Computed properties of ZrTi3Ta4Ge4 (Amm2)

This crystal was derived from HfTaGe (I4/mmm) by replacing Hf by Nb, then replacing Nb by Ti, then replacing 25% of the Ti by Zr in an ordered pattern.

r2SCAN: meta-GGA DFT (VASP), gave the structure
PBEsol: plane-wave DFT (VASP), relaxed for itself
PET-OMat-S: machine-learned potential, relaxed for itself

Computing times, on virtual CPUs of a shared Intel Xeon server
Method | k-points | One run
r2SCAN (VASP) | 7×7×7 | 2.8 min on 12 CPUs
PBEsol (VASP) | 7×7×7 | 2.6 min on 8 CPUs
PET-OMat-S | n/a | under 1 s on 1 CPU
One run is the wall time to compute the 12-atom cell from scratch, at fixed geometry with those k-points, plus any analysis of its bands, orbitals and charges, which differs between methods.

The density of states is a broadened average over interpolated bands, and can be 20% or more from the value at the Fermi level itself.

{"space_group": "Amm2 (No. 38)", "abc_angstrom": [5.398, 5.398, 14.411], "angles": [90, 90, 90], "sites": [["Ge", "2a", 0, 0, 0.6375], ["Ge", "2b", 0.5, 0, 0.1428], ["Ge", "2b", 0.5, 0, 0.8596], ["Ge", "2a", 0, 0, 0.3598], ["Zr", "2a", 0, 0, 0.8228], ["Ti", "2b", 0.5, 0, 0.327], ["Ti", "2b", 0.5, 0, 0.6734], ["Ti", "2a", 0, 0, 0.1736], ["Ta", "8f", 0.2509, 0.2499, 0.0009]]}

At 0 K, PET-OMat-S finds no imaginary vibration in a supercell of 48 atoms. Its r2SCAN energy of mixing from TiTaGe and ZrTaGe in the I4/mmm structure is +15 meV/atom.

Formation energy (eV/atom): r2SCAN gives −0.555, PBEsol gives −0.547, PET-OMat-S gives −0.495
Volume per atom (Å³): r2SCAN gives 17.50, PBEsol gives 17.11, PET-OMat-S gives 17.68
Bulk modulus (GPa): PET-OMat-S gives 143
Density of states within 0.4 eV of E_F (states/eV per atom): r2SCAN gives 0.55, PBEsol gives 0.58

It has no band gap in r2SCAN, and the states at the Fermi level are mainly Ti d and Ta d.